Relaxed structures: PdAu4

Biaxial strain was applied to PdAu4 in the (010) plane. Positive strain is tensile. Indices refer to the conventional cell of the ordered crystal (C2/m). On the cubic axes of the simpler crystal in which Pd and Au aren't told apart, (010) is of the type {110}. The atoms and the rest of the lattice relaxed, so that the only stress is the imposed one.

PdAu4 (C2/m), -3% biaxial strain in the (010) plane, relaxed in PBEsol (Quantum ESPRESSO):
{"group": "C2/m", "cell": {"a": 9.148, "b": 3.065, "c": 6.745, "beta": 120.3}, "sites": [["Au", "4i", 0.098, 0.5, 0.8959], ["Au", "4i", 0.2026, 0, 0.3029], ["Pd", "2c", 0, 0, 0.5]]}

PdAu4 (C2/m), -1.5% biaxial strain in the (010) plane, relaxed in PBEsol (Quantum ESPRESSO):
{"group": "C2/m", "cell": {"a": 9.29, "b": 2.974, "c": 6.85, "beta": 120.3}, "sites": [["Au", "4i", 0.098, 0.5, 0.8955], ["Au", "4i", 0.2027, 0, 0.3026], ["Pd", "2c", 0, 0, 0.5]]}

PdAu4 (C2/m), +1.5% biaxial strain in the (010) plane, relaxed in PBEsol (Quantum ESPRESSO):
{"group": "C2/m", "cell": {"a": 9.573, "b": 2.838, "c": 7.058, "beta": 120.3}, "sites": [["Au", "4i", 0.0977, 0.5, 0.8941], ["Au", "4i", 0.2035, 0, 0.3022], ["Pd", "2c", 0, 0, 0.5]]}

PdAu4 (C2/m), +3% biaxial strain in the (010) plane, relaxed in PBEsol (Quantum ESPRESSO):
{"group": "C2/m", "cell": {"a": 9.714, "b": 2.791, "c": 7.163, "beta": 120.3}, "sites": [["Au", "4i", 0.0974, 0.5, 0.8932], ["Au", "4i", 0.2039, 0, 0.3021], ["Pd", "2c", 0, 0, 0.5]]}

PdAu4 (C2/m), +3% biaxial strain in the (010) plane, other dimensions held, relaxed in PBEsol (Quantum ESPRESSO):
{"group": "C2/m", "cell": {"a": 9.714, "b": 2.906, "c": 7.163, "beta": 120.3}, "sites": [["Au", "4i", 0.0975, 0.5, 0.8936], ["Au", "4i", 0.2036, 0, 0.3024], ["Pd", "2c", 0, 0, 0.5]]}
